Crystal record: Ca2CdSi (Fm-3m)

This crystal was derived from Ca2AgSi (Fm-3m) by replacing Ag by Cd.

r2SCAN: meta-GGA DFT (our DFT code), gave the structure
HSE06: hybrid DFT (our DFT code), relaxed for itself

Computing times, on virtual CPUs of a shared AMD EPYC server
Method | k-points | One run
r2SCAN (our DFT code) | 10×10×10 | 23 s on 1 CPU
r2SCAN+SOC (our DFT code) | 10×10×10 | 65 s on 1 CPU
TM (VASP) | 10×10×10 | not given
HSE06 (our DFT code) | 8×8×8 | 73 s on 4 CPUs
One run is the wall time to compute the 4-atom cell from scratch, at fixed geometry with those k-points, plus any analysis of its bands, orbitals and charges, which differs between methods.

The plasma energy is the unscreened one, from the bands' slopes on the Fermi surface, which was sampled on a fine grid of its own, and not on the k-mesh. It is not the plasmon's energy, which is shifted by transitions between bands. Among metals that have been measured, Drude fits to optical data mostly come within 10% of such values for simple and noble metals. They are up to about 40% lower for transition metals and their compounds, and lower still for strongly correlated ones. The product ρλ of resistivity and mean free path follows from the Fermi surface alone, which was sampled on a fine grid of its own, and not on the k-mesh. It assumes one mean free path λ for all electrons, and gives neither ρ nor λ by itself. The smaller it is, the less resistivity a thin film's or wire's surfaces add. As a guide to real films it is rough: among metals that have been measured, fits to resistivity against thickness match it for some, and are larger for most, at times tenfold. HSE06 tends to make a metal's bands too wide and its moments too large, so a GGA is often nearer to measurement.

Method | Formation energy (eV/atom) | Volume per atom (Å³) | Drude plasma energy (mean over directions), in eV | Resistivity times mean free path, ρλ (mean over directions), in 10⁻¹⁶ Ω m²
r2SCAN | −0.400 | 24.93 | 2.62 | 36.7
HSE06 | −0.326 | 25.38 | n/a | n/a

It has no band gap in r2SCAN, and the states at the Fermi level are mainly Ca d and Cd p. It has none in HSE06 either.

At 0 K, PBEsol in our DFT code finds no imaginary vibration in a supercell of 32 atoms, though the machine-learned potential PET-OMAD-S finds a vibration that is very soft or unstable.

The crystal is cubic (Fm-3m). Its primitive cell in POSCAR format:
Ca2CdSi
1.0
0 3.6804 3.6804
3.6804 0 3.6804
3.6804 3.6804 0
Si Ca Cd
1 2 1
Direct
0.5 0.5 0.5
0.25 0.25 0.25
0.75 0.75 0.75
0 0 0